Relaxed structures: TiSiO4

The amount of F in TiSiO4 was varied, by putting it in place of one O atom in cells of 24 and 6 atoms. In each cell the atoms and the lattice relaxed.

F substituting for O in TiSiO4 (F-43m), 6.25% F, spin-polarized, relaxed in PBEsol (VASP):
{"group": "R3m", "cell": {"a": 11.292, "c": 13.681}, "sites": [["F", "3a", 0, 0, 0.3619], ["O", "9b", 0.0902, 0.1803, 0.5426], ["O", "9b", 0.1591, 0.0795, 0.2118], ["O", "9b", 0.1674, 0.3348, 0.7025], ["O", "18c", 0.0898, 0.4153, 0.5446], ["Si", "3a", 0, 0, 0.239], ["Si", "9b", 0.1679, 0.3357, 0.5833], ["Ti", "3a", 0, 0, 0.5096], ["Ti", "9b", 0.0026, 0.5013, 0.5006]]}

F substituting for O in TiSiO4 (F-43m), 25% F, spin-polarized, relaxed in PBEsol (VASP):
6
Lattice="-0.1223 3.9924 3.9924 3.9924 -0.1223 3.9924 3.9924 3.9924 -0.1223" pbc="T T T"
Si 1.877 1.877 1.877
O 5.021 5.021 2.813
F 2.856 2.856 2.856
Ti 4.034 4.034 4.034
O 5.021 2.813 5.021
O 2.813 5.021 5.021
